Ru2Ni (P-62m)

This crystal was modelled from Ru2Pt (P-62m; itself made from Ru by substitution) by replacing Pt by Ni.

Method
VASP relaxed the cell in PBEsol, with PBE PAW potentials (Ni, Ru_pv), a 450 eV cutoff, Gaussian smearing of 0.1 eV. A copy was also relaxed with the machine-learned potential PET-OMat-S.

Computing times, on virtual CPUs of a shared server
Method | k-points | One run
PBEsol (VASP) | 9×9×9 | 66 s on 1 CPU
TPSS (VASP) | 9×9×9 | 5.4 min on 1 CPU
PET-OMat-S | n/a | under 1 s on 1 CPU
One run is the wall time to compute the 6-atom cell from scratch, at fixed geometry with those k-points, plus any analysis of its bands, orbitals and charges, which differs between methods.

The properties listed below are for a state with no moment on Ni. The plasma energy is the unscreened one, from the bands' slopes on the Fermi surface, which was sampled on a fine grid of its own, and not on the k-mesh. It is not the plasmon's energy, which is shifted by transitions between bands. Among metals that have been measured, Drude fits to optical data mostly come within 10% of such values for simple and noble metals. They are up to about 40% lower for transition metals and their compounds, and lower still for strongly correlated ones. The mean over directions is a root mean square. The product ρλ of resistivity and mean free path follows from the Fermi surface alone, which was sampled on a fine grid of its own, and not on the k-mesh. It assumes one mean free path λ for all electrons, and gives neither ρ nor λ by itself. The smaller it is, the less resistivity a thin film's or wire's surfaces add. As a guide to real films it is rough: among metals that have been measured, fits to resistivity against thickness match it for some, and are larger for most, at times tenfold. The mean over directions is a harmonic one.

Structure
The crystal is hexagonal (P-62m). Its primitive cell in fractional coordinates:
a, b, c = 4.563, 4.563, 4.141 Å; α, β, γ = 90°, 90°, 120°
Ru 0 0.3403 0
Ru 0 0 0.5
Ru 0.3403 0 0
Ru 0.6597 0.6597 0
Ni 0.3333 0.6667 0.5
Ni 0.6667 0.3333 0.5

Properties
Property | PBEsol | PET-OMat-S
Formation energy (eV/atom) | 0.111 | 0.115
Volume per atom (Å³) | 12.45 | 12.88
Drude plasma energy (mean over directions), in eV | 4.75 | n/a
Resistivity times mean free path, ρλ (mean over directions), in 10⁻¹⁶ Ω m² | 6.93 | n/a

It has no band gap in PBEsol, and the states at the Fermi level are mainly Ru d and Ni d.

Stability
At 0 K, PET-OMat-S finds no imaginary vibration in a supercell of 48 atoms. In PBEsol it is unstable against its elements.